Relaxed structures: CaMgSi

Films of CaMgSi with (001) faces were cut to different thicknesses. Each has the bulk's composition, and bare surfaces. The in-plane lattice was held at the bulk's, and all atoms relaxed.

The (001) surface of CaMgSi (Pnma), 4.1 Å film, relaxed in PBEsol (Quantum ESPRESSO):
6
Lattice="7.3846 0 0 0 4.3967 0 0 0 15.9892" pbc="T T F"
Ca 3.449 1.099 6.599
Si 1.811 3.298 7.452
Mg 6.542 3.298 7.466
Mg 0.843 1.099 8.524
Si 5.574 1.099 8.537
Ca 3.935 3.298 9.39

The (001) surface of CaMgSi (Pnma), 8.2 Å film, relaxed in PBEsol (Quantum ESPRESSO):
12
Lattice="7.3846 0 0 0 4.3967 0 0 0 20.1066" pbc="T T F"
Ca 3.56 1.099 6.575
Si 1.768 3.298 7.215
Mg 6.513 3.298 7.476
Mg 1.038 1.099 8.525
Si 5.654 1.099 8.795
Ca 3.621 3.298 9.482
Ca 7.313 3.298 10.625
Si 1.962 1.099 11.312
Mg 4.73 1.099 11.582
Mg 2.821 3.298 12.631
Si 5.461 3.298 12.892
Ca 7.252 1.099 13.532

The (001) surface of CaMgSi (Pnma), 12.4 Å film, relaxed in PBEsol (Quantum ESPRESSO):
18
Lattice="7.3846 0 0 0 4.3967 0 0 0 24.224" pbc="T T F"
Ca 3.566 1.099 6.562
Si 1.769 3.298 7.18
Mg 6.52 3.298 7.489
Mg 1.051 1.099 8.511
Si 5.661 1.099 8.824
Ca 3.575 3.298 9.494
Ca 7.291 3.298 10.624
Si 1.982 1.099 11.233
Mg 4.754 1.099 11.556
Mg 2.63 3.298 12.668
Si 5.402 3.298 12.991
Ca 0.093 1.099 13.6
Ca 3.81 1.099 14.73
Si 1.724 3.298 15.4
Mg 6.334 3.298 15.713
Mg 0.864 1.099 16.735
Si 5.615 1.099 17.044
Ca 3.819 3.298 17.662

The (001) surface of CaMgSi (Pnma), 16.5 Å film, relaxed in PBEsol (Quantum ESPRESSO):
24
Lattice="7.3846 0 0 0 4.3967 0 0 0 28.3414" pbc="T T F"
Ca 3.565 1.099 6.558
Si 1.764 3.298 7.17
Mg 6.518 3.298 7.497
Mg 1.052 1.099 8.51
Si 5.662 1.099 8.839
Ca 3.565 3.298 9.489
Ca 7.292 3.298 10.628
Si 1.985 1.099 11.214
Mg 4.752 1.099 11.566
Mg 2.621 3.298 12.657
Si 5.401 3.298 13.015
Ca 0.13 1.099 13.615
Ca 3.822 1.099 14.727
Si 1.709 3.298 15.326
Mg 6.314 3.298 15.684
Mg 1.059 1.099 16.775
Si 5.677 1.099 17.127
Ca 3.6 3.298 17.714
Ca 7.257 3.298 18.852
Si 1.969 1.099 19.502
Mg 4.744 1.099 19.831
Mg 2.825 3.298 20.844
Si 5.456 3.298 21.172
Ca 7.258 1.099 21.783
